Relaxed structures: WMn

In WMn, every W atom was replaced by V or Mo. Each began in the structure of WMn, and the atoms and the lattice relaxed within its symmetry.

VMn (Pm-3m), relaxed in PBEsol (GPAW):
{"group": "Pm-3m", "cell": {"a": 2.846}, "sites": [["Mn", "1a", 0, 0, 0], ["V", "1b", 0.5, 0.5, 0.5]]}

MoMn (P4/mmm), spin-polarized, relaxed in PBEsol (GPAW):
{"group": "P4/mmm", "cell": {"a": 2.972, "c": 2.95}, "sites": [["Mn", "1a", 0, 0, 0], ["Mo", "1d", 0.5, 0.5, 0.5]]}
